Relaxed structures: Sr2NiGe

In Sr2NiGe, one Ge atom in 7 was replaced by Al, Si or Zn. All runs used one cell of 28 atoms, in which the atoms and the lattice relaxed.

Sr2NiGe (R3m), relaxed in PBEsol:
{"group": "R3m", "cell": {"a": 4.194, "c": 24.032}, "sites": [["Ge", "3a", 0, 0, 0.2497], ["Ni", "3a", 0, 0, 0.5831], ["Sr", "3a", 0, 0, 0.8339], ["Sr", "3a", 0, 0, 0.999]]}

Sr2NiGe (R3m), relaxed in HSE06:
{"group": "R3m", "cell": {"a": 4.258, "c": 24.646}, "sites": [["Ge", "3a", 0, 0, 0.7503], ["Ni", "3a", 0, 0, 0.4168], ["Sr", "3a", 0, 0, 0.0031], ["Sr", "3a", 0, 0, 0.1641]]}

Sr2NiGe (R3m), relaxed in HSE03:
{"group": "R3m", "cell": {"a": 4.257, "c": 24.599}, "sites": [["Ge", "3a", 0, 0, 0.7503], ["Ni", "3a", 0, 0, 0.4168], ["Sr", "3a", 0, 0, 0.0027], ["Sr", "3a", 0, 0, 0.1645]]}

Al substituting for Ge in Sr2NiGe (R3m), 1 in 7, relaxed in r2SCAN:
{"group": "R3", "cell": {"a": 11.184, "c": 24.595}, "sites": [["Al", "3a", 0, 0, 0.7501], ["Ge", "9b", 0.0466, 0.2379, 0.4173], ["Ge", "9b", 0.1461, 0.7174, 0.75], ["Ni", "3a", 0, 0, 0.4171], ["Ni", "9b", 0.0522, 0.2386, 0.0834], ["Ni", "9b", 0.1416, 0.7134, 0.4169], ["Sr", "3a", 0, 0, 0.0002], ["Sr", "3a", 0, 0, 0.1666], ["Sr", "9b", 0.0471, 0.2431, 0.6664], ["Sr", "9b", 0.048, 0.2434, 0.8339], ["Sr", "9b", 0.1418, 0.7138, 0.1666], ["Sr", "9b", 0.1427, 0.7135, 0.0009]]}

Al substituting for Ge in Sr2NiGe (R3m), 1 in 7, relaxed in PBEsol:
{"group": "R3", "cell": {"a": 11.1, "c": 23.995}, "sites": [["Al", "3a", 0, 0, 0.2497], ["Ge", "9b", 0.0501, 0.8122, 0.9168], ["Ge", "9b", 0.1421, 0.4288, 0.2494], ["Ni", "3a", 0, 0, 0.5828], ["Ni", "9b", 0.0475, 0.8077, 0.2497], ["Ni", "9b", 0.1461, 0.4283, 0.5834], ["Sr", "3a", 0, 0, 0.0001], ["Sr", "3a", 0, 0, 0.833], ["Sr", "9b", 0.0472, 0.8087, 0.4998], ["Sr", "9b", 0.0473, 0.8097, 0.6662], ["Sr", "9b", 0.1381, 0.4243, 0.0005], ["Sr", "9b", 0.1386, 0.4235, 0.8323]]}

Al substituting for Ge in Sr2NiGe (R3m), 1 in 7, relaxed in HSE06:
{"group": "R3", "cell": {"a": 11.246, "c": 24.622}, "sites": [["Al", "3a", 0, 0, 0.2499], ["Ge", "9b", 0.0528, 0.814, 0.9169], ["Ge", "9b", 0.1415, 0.4283, 0.2491], ["Ni", "3a", 0, 0, 0.5827], ["Ni", "9b", 0.0461, 0.8092, 0.2498], ["Ni", "9b", 0.1496, 0.428, 0.5834], ["Sr", "3a", 0, 0, 0.8345], ["Sr", "3a", 0, 0, 0.9988], ["Sr", "9b", 0.0464, 0.8091, 0.6644], ["Sr", "9b", 0.0469, 0.8078, 0.5015], ["Sr", "9b", 0.1357, 0.423, 0.9993], ["Sr", "9b", 0.1368, 0.4222, 0.8337]]}

Al substituting for Ge in Sr2NiGe (R3m), 1 in 7, relaxed in HSE03:
{"group": "R3", "cell": {"a": 11.247, "c": 24.594}, "sites": [["Al", "3a", 0, 0, 0.2498], ["Ge", "9b", 0.0523, 0.8136, 0.9168], ["Ge", "9b", 0.1416, 0.4284, 0.2492], ["Ni", "3a", 0, 0, 0.5827], ["Ni", "9b", 0.0463, 0.8091, 0.2498], ["Ni", "9b", 0.1488, 0.4281, 0.5834], ["Sr", "3a", 0, 0, 0.8343], ["Sr", "3a", 0, 0, 0.999], ["Sr", "9b", 0.0465, 0.8091, 0.6647], ["Sr", "9b", 0.047, 0.8079, 0.5012], ["Sr", "9b", 0.1363, 0.4233, 0.9995], ["Sr", "9b", 0.1372, 0.4225, 0.8335]]}

Si substituting for Ge in Sr2NiGe (R3m), 1 in 7, relaxed in r2SCAN:
{"group": "R3", "cell": {"a": 11.154, "c": 24.622}, "sites": [["Ge", "9b", 0.0488, 0.8094, 0.9164], ["Ge", "9b", 0.1428, 0.4279, 0.2497], ["Ni", "3a", 0, 0, 0.5832], ["Ni", "9b", 0.0461, 0.816, 0.2498], ["Ni", "9b", 0.1439, 0.4284, 0.5832], ["Si", "3a", 0, 0, 0.2497], ["Sr", "3a", 0, 0, 0.8343], ["Sr", "3a", 0, 0, 0.9985], ["Sr", "9b", 0.0475, 0.8092, 0.6654], ["Sr", "9b", 0.0477, 0.8094, 0.5007], ["Sr", "9b", 0.1428, 0.4289, 0.9989], ["Sr", "9b", 0.1429, 0.4288, 0.8339]]}

Si substituting for Ge in Sr2NiGe (R3m), 1 in 7, relaxed in PBEsol:
{"group": "R3", "cell": {"a": 11.067, "c": 23.895}, "sites": [["Ge", "9b", 0.0484, 0.2388, 0.4171], ["Ge", "9b", 0.1426, 0.7155, 0.7501], ["Ni", "3a", 0, 0, 0.417], ["Ni", "9b", 0.0486, 0.2383, 0.0835], ["Ni", "9b", 0.1486, 0.713, 0.4169], ["Si", "3a", 0, 0, 0.7502], ["Sr", "3a", 0, 0, 0.0003], ["Sr", "3a", 0, 0, 0.1661], ["Sr", "9b", 0.0469, 0.2373, 0.6668], ["Sr", "9b", 0.0476, 0.2375, 0.8337], ["Sr", "9b", 0.1426, 0.7142, 0.0004], ["Sr", "9b", 0.1426, 0.7148, 0.167]]}

Si substituting for Ge in Sr2NiGe (R3m), 1 in 7, relaxed in HSE06:
{"group": "R3", "cell": {"a": 11.228, "c": 24.67}, "sites": [["Ge", "9b", 0.0481, 0.2386, 0.4169], ["Ge", "9b", 0.1426, 0.7153, 0.7503], ["Ni", "3a", 0, 0, 0.4168], ["Ni", "9b", 0.0486, 0.2382, 0.0835], ["Ni", "9b", 0.1494, 0.7128, 0.4168], ["Si", "3a", 0, 0, 0.7503], ["Sr", "3a", 0, 0, 0.0033], ["Sr", "3a", 0, 0, 0.1641], ["Sr", "9b", 0.0473, 0.2375, 0.831], ["Sr", "9b", 0.0473, 0.2375, 0.6695], ["Sr", "9b", 0.1425, 0.7142, 0.0029], ["Sr", "9b", 0.1426, 0.7142, 0.1643]]}

Si substituting for Ge in Sr2NiGe (R3m), 1 in 7, relaxed in HSE03:
{"group": "R3", "cell": {"a": 11.227, "c": 24.624}, "sites": [["Ge", "9b", 0.0481, 0.2387, 0.4169], ["Ge", "9b", 0.1426, 0.7153, 0.7503], ["Ni", "3a", 0, 0, 0.4168], ["Ni", "9b", 0.0486, 0.2382, 0.0835], ["Ni", "9b", 0.1495, 0.7128, 0.4168], ["Si", "3a", 0, 0, 0.7503], ["Sr", "3a", 0, 0, 0.0028], ["Sr", "3a", 0, 0, 0.1645], ["Sr", "9b", 0.0473, 0.2375, 0.8314], ["Sr", "9b", 0.0473, 0.2375, 0.6691], ["Sr", "9b", 0.1426, 0.7142, 0.0025], ["Sr", "9b", 0.1427, 0.7143, 0.1647]]}

Zn substituting for Ge in Sr2NiGe (R3m), 1 in 7, relaxed in r2SCAN:
{"group": "R3", "cell": {"a": 11.179, "c": 24.532}, "sites": [["Ge", "9b", 0.0464, 0.237, 0.4173], ["Ge", "9b", 0.1463, 0.7163, 0.7499], ["Ni", "3a", 0, 0, 0.4171], ["Ni", "9b", 0.0516, 0.2386, 0.0833], ["Ni", "9b", 0.1376, 0.7144, 0.417], ["Sr", "3a", 0, 0, 0.1668], ["Sr", "3a", 0, 0, 0.9996], ["Sr", "9b", 0.0463, 0.2396, 0.6677], ["Sr", "9b", 0.0475, 0.2404, 0.8328], ["Sr", "9b", 0.1424, 0.7146, 0.1671], ["Sr", "9b", 0.1431, 0.7145, 0.0004], ["Zn", "3a", 0, 0, 0.7504]]}

Zn substituting for Ge in Sr2NiGe (R3m), 1 in 7, relaxed in PBEsol:
{"group": "R3", "cell": {"a": 11.082, "c": 23.995}, "sites": [["Ge", "9b", 0.0465, 0.237, 0.4172], ["Ge", "9b", 0.146, 0.716, 0.7499], ["Ni", "3a", 0, 0, 0.417], ["Ni", "9b", 0.0507, 0.2386, 0.0832], ["Ni", "9b", 0.1375, 0.7145, 0.417], ["Sr", "3a", 0, 0, 0.1673], ["Sr", "3a", 0, 0, 0.9993], ["Sr", "9b", 0.0461, 0.2389, 0.6672], ["Sr", "9b", 0.0472, 0.2398, 0.8333], ["Sr", "9b", 0.1425, 0.715, 0.1675], ["Sr", "9b", 0.1429, 0.7146, 0.9999], ["Zn", "3a", 0, 0, 0.7504]]}

Zn substituting for Ge in Sr2NiGe (R3m), 1 in 7, relaxed in HSE06:
{"group": "R3", "cell": {"a": 11.267, "c": 24.514}, "sites": [["Ge", "9b", 0.0462, 0.2372, 0.4176], ["Ge", "9b", 0.1474, 0.7177, 0.7496], ["Ni", "3a", 0, 0, 0.4173], ["Ni", "9b", 0.0539, 0.2386, 0.0831], ["Ni", "9b", 0.1362, 0.7143, 0.417], ["Sr", "3a", 0, 0, 0.0005], ["Sr", "3a", 0, 0, 0.1654], ["Sr", "9b", 0.0455, 0.2412, 0.6686], ["Sr", "9b", 0.048, 0.2428, 0.8319], ["Sr", "9b", 0.1421, 0.7143, 0.1657], ["Sr", "9b", 0.1432, 0.714, 0.002], ["Zn", "3a", 0, 0, 0.7505]]}

Zn substituting for Ge in Sr2NiGe (R3m), 1 in 7, relaxed in HSE03:
{"group": "R3", "cell": {"a": 11.266, "c": 24.481}, "sites": [["Ge", "9b", 0.0462, 0.2372, 0.4176], ["Ge", "9b", 0.1471, 0.7173, 0.7497], ["Ni", "3a", 0, 0, 0.4172], ["Ni", "9b", 0.0531, 0.2385, 0.0831], ["Ni", "9b", 0.1361, 0.7145, 0.417], ["Sr", "3a", 0, 0, 0.0002], ["Sr", "3a", 0, 0, 0.1658], ["Sr", "9b", 0.0458, 0.241, 0.6683], ["Sr", "9b", 0.048, 0.2425, 0.8322], ["Sr", "9b", 0.1421, 0.7143, 0.1661], ["Sr", "9b", 0.1431, 0.7141, 0.0016], ["Zn", "3a", 0, 0, 0.7505]]}
